Relaxed structures: NbPt2

In NbPt2, one Nb atom in 9 was replaced by Cr or Cd. All runs used one cell of 27 atoms, in which the atoms and the lattice relaxed.

Cr substituting for Nb in NbPt2 (Immm), 1 in 9, spin-polarized, relaxed in r2SCAN:
{"group": "Immm", "cell": {"a": 8.434, "b": 8.508, "c": 11.827}, "sites": [["Cr", "2a", 0, 0, 0], ["Nb", "4e", 0.1713, 0.5, 0.5], ["Nb", "4i", 0, 0, 0.3334], ["Nb", "8m", 0.167, 0.5, 0.1677], ["Pt", "4g", 0, 0.3364, 0], ["Pt", "8l", 0, 0.3362, 0.3349], ["Pt", "8n", 0.1675, 0.1642, 0.5], ["Pt", "16o", 0.1665, 0.1643, 0.166]]}

Cr substituting for Nb in NbPt2 (Immm), 1 in 9, spin-polarized, relaxed in PBEsol:
{"group": "Immm", "cell": {"a": 8.346, "b": 8.428, "c": 11.805}, "sites": [["Cr", "2a", 0, 0, 0], ["Nb", "4e", 0.1763, 0.5, 0.5], ["Nb", "4i", 0, 0, 0.3345], ["Nb", "8m", 0.1663, 0.5, 0.168], ["Pt", "4g", 0, 0.3349, 0], ["Pt", "8l", 0, 0.3361, 0.3355], ["Pt", "8n", 0.1679, 0.1644, 0.5], ["Pt", "16o", 0.1653, 0.1639, 0.1659]]}

Cr substituting for Nb in NbPt2 (Immm), 1 in 9, spin-polarized, relaxed in HSE06:
{"group": "Immm", "cell": {"a": 8.394, "b": 8.483, "c": 11.804}, "sites": [["Cr", "2a", 0, 0, 0], ["Nb", "4e", 0.1699, 0.5, 0.5], ["Nb", "4i", 0, 0, 0.3332], ["Nb", "8m", 0.1675, 0.5, 0.1677], ["Pt", "4g", 0, 0.3374, 0], ["Pt", "8l", 0, 0.3362, 0.3346], ["Pt", "8n", 0.1677, 0.1639, 0.5], ["Pt", "16o", 0.1674, 0.1645, 0.1662]]}

Cd substituting for Nb in NbPt2 (Immm), 1 in 9, relaxed in r2SCAN:
{"group": "Immm", "cell": {"a": 8.506, "b": 8.548, "c": 11.824}, "sites": [["Cd", "2a", 0, 0, 0], ["Nb", "4e", 0.1689, 0.5, 0.5], ["Nb", "4i", 0, 0, 0.3343], ["Nb", "8m", 0.1666, 0.5, 0.1674], ["Pt", "4g", 0, 0.34, 0], ["Pt", "8l", 0, 0.3365, 0.3354], ["Pt", "8n", 0.1688, 0.1644, 0.5], ["Pt", "16o", 0.169, 0.1655, 0.1685]]}

Cd substituting for Nb in NbPt2 (Immm), 1 in 9, relaxed in PBEsol:
{"group": "Immm", "cell": {"a": 8.441, "b": 8.484, "c": 11.785}, "sites": [["Cd", "2a", 0, 0, 0], ["Nb", "4e", 0.1694, 0.5, 0.5], ["Nb", "4i", 0, 0, 0.3342], ["Nb", "8m", 0.1666, 0.5, 0.1674], ["Pt", "4g", 0, 0.3399, 0], ["Pt", "8l", 0, 0.3365, 0.3354], ["Pt", "8n", 0.1686, 0.1645, 0.5], ["Pt", "16o", 0.1689, 0.166, 0.1686]]}

Cd substituting for Nb in NbPt2 (Immm), 1 in 9, relaxed in HSE06:
{"group": "Immm", "cell": {"a": 8.481, "b": 8.523, "c": 11.762}, "sites": [["Cd", "2a", 0, 0, 0], ["Nb", "4e", 0.1706, 0.5, 0.5], ["Nb", "4i", 0, 0, 0.3352], ["Nb", "8m", 0.1657, 0.5, 0.1682], ["Pt", "4g", 0, 0.3404, 0], ["Pt", "8l", 0, 0.3369, 0.3367], ["Pt", "8n", 0.1698, 0.164, 0.5], ["Pt", "16o", 0.1685, 0.1652, 0.1686]]}
